Relaxed structures: Hf3Ni2Si3

Biaxial strain was applied to Hf3Ni2Si3 in the (001) plane. Positive strain is tensile. The atoms and the rest of the lattice relaxed, so that the only stress is the imposed one.

Hf3Ni2Si3 (Cmcm), relaxed in PBE (Quantum ESPRESSO):
{"group": "Cmcm", "cell": {"a": 3.848, "b": 9.868, "c": 12.93}, "sites": [["Hf", "4c", 0, 0.134, 0.75], ["Hf", "8f", 0, 0.4271, 0.618], ["Ni", "8f", 0, 0.281, 0.0884], ["Si", "4c", 0, 0.1605, 0.25], ["Si", "8f", 0, 0.1112, 0.5407]]}

Hf3Ni2Si3 (Cmcm), -1% biaxial strain in the (001) plane, relaxed in PBE (Quantum ESPRESSO):
{"group": "Cmcm", "cell": {"a": 3.81, "b": 9.769, "c": 13.022}, "sites": [["Hf", "4c", 0, 0.1334, 0.75], ["Hf", "8f", 0, 0.4267, 0.6179], ["Ni", "8f", 0, 0.2812, 0.0902], ["Si", "4c", 0, 0.1596, 0.25], ["Si", "8f", 0, 0.1122, 0.5404]]}

Hf3Ni2Si3 (Cmcm), +1% biaxial strain in the (001) plane, relaxed in PBE (Quantum ESPRESSO):
{"group": "Cmcm", "cell": {"a": 3.887, "b": 9.966, "c": 12.844}, "sites": [["Hf", "4c", 0, 0.1348, 0.75], ["Hf", "8f", 0, 0.4277, 0.6182], ["Ni", "8f", 0, 0.2809, 0.0868], ["Si", "4c", 0, 0.1614, 0.25], ["Si", "8f", 0, 0.1104, 0.5408]]}

Hf3Ni2Si3 (Cmcm), +2% biaxial strain in the (001) plane, relaxed in PBE (Quantum ESPRESSO):
{"group": "Cmcm", "cell": {"a": 3.925, "b": 10.065, "c": 12.763}, "sites": [["Hf", "4c", 0, 0.1357, 0.75], ["Hf", "8f", 0, 0.4283, 0.6184], ["Ni", "8f", 0, 0.2807, 0.0852], ["Si", "4c", 0, 0.1625, 0.25], ["Si", "8f", 0, 0.1095, 0.5409]]}

Hf3Ni2Si3 (Cmcm), +2% biaxial strain in the (001) plane, relaxed in r2SCAN (VASP):
{"group": "Cmcm", "cell": {"a": 3.897, "b": 9.988, "c": 12.684}, "sites": [["Hf", "4c", 0, 0.1352, 0.75], ["Hf", "8f", 0, 0.4276, 0.6181], ["Ni", "8f", 0, 0.2807, 0.0848], ["Si", "4c", 0, 0.1634, 0.25], ["Si", "8f", 0, 0.1099, 0.541]]}

Hf3Ni2Si3 (Cmcm), +2% biaxial strain in the (001) plane, other dimensions held, relaxed in PBE (Quantum ESPRESSO):
{"group": "Cmcm", "cell": {"a": 3.925, "b": 10.065, "c": 12.931}, "sites": [["Hf", "4c", 0, 0.1348, 0.75], ["Hf", "8f", 0, 0.4276, 0.6182], ["Ni", "8f", 0, 0.2808, 0.0863], ["Si", "4c", 0, 0.162, 0.25], ["Si", "8f", 0, 0.1103, 0.541]]}
